TiMoCN (P31m)

This crystal was derived from HfMoCN (P31m; itself made from TaN by substitution) by replacing Hf by Ti.

Structure relaxed by r2SCAN in our DFT code. Relaxed separately: PBEsol (our DFT code).

Computing times, on virtual CPUs of a shared AMD EPYC server
Method | k-points | One run
r2SCAN (our DFT code) | 7×7×5 | 45 s on 1 CPU
PBEsol (our DFT code) | 7×7×5 | 35 s on 1 CPU
r2SCAN+SOC (VASP) | 7×7×5 | not given
TASK (VASP) | 7×7×5 | not given
HSE06 (our DFT code) | 7×7×5 | 78 s on 4 CPUs
PBEsol+DMFT (w2dynamics) | 8×8×6 | not given
One run is the wall time to compute the 12-atom cell from scratch, at fixed geometry with those k-points, plus any analysis of its bands, orbitals and charges, which differs between methods. DMFT's k-points and times are for primitive cells, which can have fewer atoms, and one run covers its bands and all the iterations of its loop.

The formation energy's elemental references include diamond-cubic C. The resistivity is only the part that phonons cause in a perfect, ordered crystal, by the Boltzmann equation with harmonic phonons and no thermal expansion. In tests, half of 74 compounds measured 1.1 to 2 times r2SCAN's value, or 1.2 to 2.1 times PBEsol's, in part from their defects. A quarter measured more, carbides often several times as much, and a few about a third less than was computed. With a mean free path under about 3 nm a real metal's resistivity begins to saturate. That is left out, and may be why PBEsol puts titanium's and vanadium's about 25% high. Vanadium's is 60% high in r2SCAN, which makes its coupling too strong. The mean over directions is the inverse of the mean conductivity, and is near a polycrystal's value.

Method | Formation energy (eV/atom) | Volume per atom (Å³) | Resistivity from phonons at 300 K (mean over directions), in μΩ cm | Bulk modulus (GPa)
r2SCAN | −0.607 | 10.82 | 104 | n/a
PBEsol | −0.587 | 10.60 | 94 | 272

It has no band gap in r2SCAN, and the states at the Fermi level are mainly Mo d and Ti d. It has none in HSE06 either. Dynamical mean-field theory (PBEsol+DMFT in w2dynamics; U = 3.7 eV and J = 0.53 eV on Mo d; U = 4.6 eV and J = 0.57 eV on Ti d; a static U of 6 eV on N p) describes the paramagnet at 600 K. Such results depend on U and J, and some true Mott insulators stay metals. The paramagnet is a Fermi liquid. It has a mass enhancement of 1.1 and no large unscreened d moment.

At 0 K, r2SCAN finds no imaginary vibration in a supercell of 96 atoms.

Trigonal, P31m (No. 157), with a = 5.142 Å, c = 5.672 Å
C 3c (0, 0.4008, 0.995)
N 3c (0, 0.3830, 0.503)
Mo 1a (0, 0, 0.498), 2b (1/3, 2/3, 0.757)
Ti 1a (0, 0, 0.997), 2b (1/3, 2/3, 0.250)